Orthorhombic Cr3Co4B7 from first principles

The starting structure is that of Nb3Co4B7 (Cmcm), with Nb replaced by Cr.

Method
VASP relaxed the atoms and the lattice in PBE, with PBE PAW potentials (B, Cr_pv, Co), a 520 eV cutoff, Gaussian smearing of 0.1 eV and 9×3×9 k-points along the computed cell's own vectors. The spins are collinear and spin–orbit coupling is left out, so no moment has an orbital part. An atom's moment is the part within a sphere round it, so the atoms' moments needn't add up to the cell's. In a test, such moments on V to Ni lay typically 0.2 to 0.4 μB from measured ordered moments. In a test, a search of spin orders like the one below ended with antiparallel spins for three in four known antiferromagnets, and with parallel ones for seven in eight ferromagnets.

Computing times, on virtual CPUs of a shared Intel Xeon server
Method | k-points | Work | Runs | Total CPU time
PBE (VASP) | 9×3×9 | 1 cell of 28 atoms, relaxed | 4 | 28 h
A total includes any relaxation, mostly from another method's geometry, and further runs for band edges, spin states, other properties or references, whose cells and meshes can differ.

The PBE formation energy is against the pure elements, each relaxed by the same method, and has no fitted corrections. In a test on known compounds, such values lay typically 0.05 eV per atom from measured enthalpies, and over 0.18 in one case of ten. It doesn't show whether the crystal is stable against other compounds.

Structure
The crystal is orthorhombic (Cmcm). Its 28-atom cell in extended XYZ format, in Å:
28
Lattice="2.9349 0 0 0 0 8.8763 1.4674 -8.9192 0" pbc="T T T"
B 1.467 -8.084 2.219
B 2.935 -0.835 6.657
B 1.467 -6.934 5.734
B 2.935 -1.986 3.142
B 2.935 -1.986 1.296
B 1.467 -6.934 7.58
B 1.467 -3.806 5.738
B 2.935 -5.113 3.138
B 2.935 -5.113 1.3
B 1.467 -3.806 7.576
B 1.467 -8.653 5.244
B 2.935 -0.266 3.632
B 2.935 -0.266 0.806
B 1.467 -8.653 8.07
Cr 1.467 -3.502 2.219
Cr 2.935 -5.417 6.657
Cr 1.467 -1.322 4.873
Cr 2.935 -7.597 4.003
Cr 2.935 -7.597 0.435
Cr 1.467 -1.322 8.441
Co 1.467 -0.743 2.219
Co 2.935 -8.177 6.657
Co 1.467 -6.151 2.219
Co 2.935 -2.768 6.657
Co 1.467 -5.438 4.503
Co 2.935 -3.481 4.374
Co 2.935 -3.481 0.064
Co 1.467 -5.438 8.812

Spin moments in μB, in the same order of atoms:
PBE: 0.01 0.01 −0.03 −0.03 −0.03 −0.03 −0.04 −0.04 −0.04 −0.04 0.01 0.01 0.01 0.01 1.75 1.75 −0.34 −0.34 −0.34 −0.34 −0.07 −0.07 0.24 0.24 0.67 0.67 0.67 0.67

Results
Property | Method and value
Net spin moment of the 28-atom cell | PBE gives 5.01 μB
Formation energy | PBE gives −0.304 eV/atom
Volume | PBE gives 8.30 Å³ per atom

In PBE the state given has antiparallel spins that don't cancel, and no gap or one of under 0.1 eV. Its spins started with sizes of 3 μB on Cr and 2.5 μB on Co. The crystal was first relaxed from a start with parallel spins, and two other patterns of signs were then tried at that geometry. The first state is the one given. The nearest other had antiparallel spins that don't cancel, with a net moment of 0.46 μB for this cell, and lay 5 meV per atom of Co or Cr above it. So small a difference leaves the true order open. The relaxation kept the symmetry of the atoms and their starting spins. Any distortions of under 0.02 Å were then averaged out.